Relaxed structures: InN

One point defect at a time was put into InN: N vacancy; In vacancy; C interstitial. The perfect cell has 32 atoms. Its lattice was held, and the atoms relaxed.

A neutral N vacancy in InN (Fm-3m), 32-atom cell, relaxed in PBE (VASP):
{"group": "Im-3m", "cell": {"a": 9.417}, "sites": [["In", "8c", 0.25, 0.25, 0.25], ["In", "12d", 0, 0.25, 0.5], ["In", "12e", 0, 0, 0.2524], ["N", "6b", 0, 0, 0.5], ["N", "24h", 0, 0.2491, 0.2491]]}

A neutral In vacancy in InN (Fm-3m), 32-atom cell, relaxed in PBE (VASP):
{"group": "Im-3m", "cell": {"a": 9.417}, "sites": [["In", "6b", 0, 0, 0.5], ["In", "24h", 0, 0.246, 0.246], ["N", "8c", 0.25, 0.25, 0.25], ["N", "12d", 0, 0.25, 0.5], ["N", "12e", 0, 0, 0.2674]]}

A neutral C interstitial in InN (Fm-3m), 32-atom cell, relaxed in PBE (VASP):
{"group": "R3m", "cell": {"a": 13.317, "c": 8.155}, "sites": [["C", "3a", 0, 0, 0.0793], ["In", "3a", 0, 0, 0.5056], ["In", "9b", 0, 0.5, 0.5051], ["In", "9b", 0.0881, 0.1763, 0.1841], ["In", "9b", 0.1772, 0.0886, 0.8256], ["In", "18c", 0.0001, 0.2508, 0.5055], ["N", "3a", 0, 0, 0.9236], ["N", "9b", 0.0014, 0.5007, 0.004], ["N", "9b", 0.0852, 0.1704, 0.6661], ["N", "9b", 0.173, 0.0865, 0.3488], ["N", "18c", 0.085, 0.4173, 0.6692]]}
